Crystal record: PbTaTe3 (P63/mmc)

This crystal was built from BaTaTe3 (P63/mmc; itself made from BaTaS3 by substitution) by replacing Ba by Sr, then replacing Sr by Pb.

Method
The geometry is from PBEsol (VASP, 450 eV cutoff) under symmetry constraints. Values from the machine-learned potential PET-OMat-S follow a separate relaxation.

Computing times, on virtual CPUs of a shared server
Method | k-points | One run
PBEsol (VASP) | 5×5×6 | 3.4 min on 1 CPU
PET-OMat-S | n/a | under 1 s on 1 CPU
One run is the wall time to compute the 10-atom cell from scratch, at fixed geometry with those k-points, plus any analysis of its bands, orbitals and charges, which differs between methods.

A machine-learned potential finds that this structure, once disturbed, distorts and gains at least 142 meV per atom. The density of states is a broadened average over interpolated bands, and can be 20% or more from the value at the Fermi level itself.

Structure
The crystal is hexagonal (P63/mmc). Its primitive cell in POSCAR format:
PbTaTe3
1.0
7.6213 0 0
-3.8107 6.6003 0
0 0 5.745
Te Pb Ta
6 2 2
Direct
0.6379 0.819 0.25
0.819 0.6379 0.75
0.181 0.3621 0.25
0.819 0.181 0.75
0.3621 0.181 0.75
0.181 0.819 0.25
0.3333 0.6667 0.75
0.6667 0.3333 0.25
0 0 0
0 0 0.5

Properties
Formation energy (eV/atom): PBEsol gives −0.084, PET-OMat-S gives −0.105
Volume per atom (Å³): PBEsol gives 28.90, PET-OMat-S gives 30.36
Density of states at E_F (states/eV per atom): PBEsol gives 0.58

It has no band gap in PBEsol, and the states at the Fermi level are mainly Ta d and Te p.

Stability
At 0 K, PET-OMat-S finds it unstable, with imaginary vibration at the zone centre (down to 71i cm⁻¹).